Crystal record: Ag2CdGeTeSe3 (Cm)

Ag2CdGeTeSe3 was derived from Ag2CdGeTe4 (I-42m) by replacing 75% of the Te by Se in an ordered pattern.

We optimised the atoms and lattice with plane-wave r2SCAN in our DFT code, keeping the symmetry. We then ran the hybrid HSE06 (VASP) on the result. For comparison we relaxed it with PBEsol (our DFT code).

Computing times, on virtual CPUs of a shared AMD EPYC server
Method | k-points | One run
r2SCAN (our DFT code) | 6×6×6 | 3.8 min on 1 CPU
PBEsol (our DFT code) | 6×6×6 | 3 min on 1 CPU
MS0 (VASP) | 6×6×6 | not given
r2SCAN+SOC (our DFT code) | 6×6×6 | 3.8 min on 4 CPUs
HSE06 (VASP) | 3×3×3 | not given
PBE0 (our DFT code) | 3×3×3 | 2.4 min on 1 CPU
One run is the wall time to compute the 8-atom cell from scratch, at fixed geometry with those k-points, plus any analysis of its bands, orbitals and charges, which differs between methods. Semilocal runs correct the energies, forces and stresses of PBE0 (our DFT code) for a coarse k-mesh, and a single run's time leaves them out.

Spin-orbit coupling is left out of the properties listed below, though the crystal holds Te.

Property | Method and value
Band gap (eV) | r2SCAN gives 0.17, HSE06 gives 0.69, PBEsol gives 0.00
Formation energy (eV/atom) | r2SCAN gives −0.323, PBEsol gives −0.213
Volume per atom (Å³) | r2SCAN gives 27.77, PBEsol gives 26.95
Bulk modulus (GPa) | PBEsol gives 51
Shear modulus (GPa) | PBEsol gives 14
Debye temperature from elasticity (K) | PBEsol gives 175

The r2SCAN gap is so narrow that the bands may be crossed or inverted. PBE0 typically makes a semiconductor's gap 0.5 eV too wide. The hybrid PBE0 in our DFT code disagrees on the band gap, giving 1.33 eV.

At 0 K, r2SCAN finds no imaginary vibration at the zone centre. Its r2SCAN energy of mixing from Ag2CdGeTe4 and Ag2CdGeSe4 in the I-42m structure is +6 meV/atom.

The crystal is monoclinic (Cm). Its primitive cell in extended XYZ format, in Å:
8
Lattice="-2.9429 3.0094 6.1564 3.0094 -2.9429 6.1564 2.9984 2.9984 -6.1225" pbc="T T T"
Ge 2.971 2.971 -0.01
Ag 2.959 0.203 3.167
Ag 0.203 2.959 3.167
Cd 0.067 0.067 12.26
Se 1.393 -1.314 4.666
Se 1.606 1.606 1.388
Se -1.314 1.393 4.666
Te 1.409 1.409 7.736